Computed properties of NbWMn2 (Pm-3m)

This crystal was modelled from NbWCr2 (Fm-3m) by replacing Cr by Mn, then rearranging the Nb and W atoms into a pattern of space group Pm-3m.

Structure relaxed by r2SCAN in our DFT code. Also run on that structure: the hybrid HSE06 (our DFT code). Relaxed separately: PBEsol (our DFT code).

Computing times, on virtual CPUs of a shared AMD EPYC server
Method | k-points | One run
r2SCAN (our DFT code) | 5×5×5 | 33 s on 1 CPU
r2SCAN (VASP) | 5×5×5 | not given
PBEsol (our DFT code) | 5×5×5 | 26 s on 1 CPU
r2SCAN (our DFT code, second run) | 5×5×5 | 20 s on 1 CPU
HSE06 (our DFT code) | 5×5×5 | 72 s on 8 CPUs
One run is the wall time to compute the 16-atom cell from scratch, at fixed geometry with those k-points, plus any analysis of its bands, orbitals and charges, which differs between methods.

The properties listed below are for a state with no moment on Mn. The formation energy's elemental references include antiferromagnetic fcc Mn. HSE06 tends to make a metal's bands too wide and its moments too large, so a GGA is often nearer to measurement. The density of states is a broadened average over interpolated bands, and can be 20% or more from the value at the Fermi level itself. The k-mesh alone can make changes of about 3% in the density of states, so its trend here is hardly resolved.

The crystal is cubic (Pm-3m). Its primitive cell in POSCAR format:
NbWMn2
1.0
0 -6.0255 0
-6.0255 0 0
0 0 -6.0255
Mn Nb W
8 4 4
Direct
0.7464 0.7464 0.7536
0.7464 0.2536 0.2464
0.2536 0.7464 0.2464
0.2536 0.2536 0.7536
0.2536 0.2536 0.2464
0.2536 0.7464 0.7536
0.7464 0.2536 0.7536
0.7464 0.7464 0.2464
0 0 0
0 0.5 0.5
0.5 0 0.5
0 0 0.5
0.5 0.5 0
0.5 0.5 0.5
0.5 0 0
0 0.5 0

Formation energy (eV/atom): r2SCAN gives 0.149, PBEsol gives −0.027
Volume per atom (Å³): r2SCAN gives 13.67, PBEsol gives 13.42
Bulk modulus (GPa): PBEsol gives 275
Density of states within 0.4 eV of E_F (states/eV per atom): r2SCAN gives 0.77, HSE06 gives 0.42, PBEsol gives 1.27
Shear modulus (GPa): PBEsol gives 91

It has no band gap in r2SCAN, and the states at the Fermi level are mainly Mn d, W d and Nb d. It has none in HSE06 either.

At 0 K, PBEsol finds no imaginary vibration at the zone centre. In r2SCAN another ordering, of space group Fm-3m, lies 5 meV/atom lower.